Crystal record: NaLi3O4 (P1)

This crystal was modelled from LiO (C2/m) by replacing 25% of the Li by Na in an ordered pattern, then rearranging the Na and Li atoms into a pattern of space group P1.

Structure relaxed by PBEsol in the program VASP. Also run on that structure: the hybrid HSE06 (VASP). Relaxed separately: the machine-learned potential SevenNet-0+D3(BJ).

Computing times, on virtual CPUs of a shared Intel Xeon server
Method | k-points | One run
PBEsol (VASP) | 6×4×4 | 3.4 min on 1 CPU
r2SCAN (VASP) | 6×4×4 | 4.6 min on 2 CPUs
TASK (VASP) | 6×4×4 | 6.3 min on 1 CPU
DD-r2SCANH (VASP) | 3×3×2 | 4.4 min on 6 CPUs
HSE06 (VASP) | 3×3×2 | 2.7 min on 6 CPUs
RPA@r2SCAN (VASP) | n/a | 30 min on 8 CPUs
HSE06+BSE (VASP) | 7×5×5 | 63 min on 16 CPUs
SevenNet-0+D3(BJ) | n/a | under 1 s on 1 CPU
One run is the wall time to compute the 16-atom cell from scratch, at fixed geometry with those k-points, plus any analysis of its bands, orbitals and charges, which differs between methods. One run of DD-r2SCANH (VASP) leaves out the run for its permittivity. The time of a method with +BSE in its name includes its semilocal bands and screening, but not the run whose gap it borrows. The RPA's time for a cell covers about twenty starts of its program, on the primitive cell and several k-meshes, which count as one run.

The crystal is triclinic (P1). Its 16-atom cell in extended XYZ format, in Å:
16
Lattice="1.3385 -1.9976 3.5241 -4.4642 1.9547 3.5183 -1.322 -5.8726 -3.4731" pbc="T T T"
Na -3.288 -2.053 4.505
Na -1.726 -2.031 0.984
Li -4.883 -3.956 0.932
Li -1.982 -5.932 0.934
Li -2.391 0.082 2.616
Li -2.399 -4.192 2.666
Li -0.836 -4.17 -0.855
Li 0.51 -1.895 2.619
O -1.707 -5.962 -1.082
O -0.612 -3.54 2.329
O -3.27 -5.983 2.44
O -3.513 -1.564 2.326
O -1.112 0.192 1.096
O -1.16 -4.233 1.1
O -2.675 0.17 4.617
O -4.061 -2.257 1.097

Method | Band gap (eV) | Formation energy (eV/atom) | Volume per atom (Å³) | Bulk modulus (GPa)
PBEsol | 2.27 | −1.341 | 10.02 | n/a
HSE06 | 4.58 | n/a | n/a | n/a
SevenNet-0+D3(BJ) | n/a | −1.378 | 9.93 | 60

In PBEsol the valence edge is mainly O p; the conduction edge is mainly O p and O s. The hybrid DD-r2SCANH in the program VASP disagrees on the band gap, giving 6.91 eV. Excitons were added by the Bethe-Salpeter equation (HSE06+BSE, in VASP), on r2SCAN bands moved rigidly to the gap of HSE06. A supercell's folded zone can make an indirect gap and its exciton count as direct. In tests, such excitons' binding energies lay 10 to 90% above those of published calculations. The ions are held still. In a polar crystal their screening weakens the real binding, at times severalfold if it is well under 1 eV. In HSE06+BSE, the lowest direct exciton's binding energy is 3.20 eV. The binding energy counts from the smallest direct gap, and that exciton is dark or weak.

At 0 K, SevenNet-0+D3(BJ) finds no imaginary vibration in a supercell of 64 atoms. In PBEsol another ordering, of space group P-1, lies 6 meV/atom lower. The RPA's numerical error is about 5 meV per atom in a crystal with a clear gap and 15 in one without, or at times three times that, so it doesn't resolve smaller differences. In RPA@r2SCAN (VASP), at the PBEsol geometry and so with some strain energy, this crystal's formation energy from the elements is −1.469 eV/atom, and another ordering, of space group P-1, lies 6 meV/atom lower.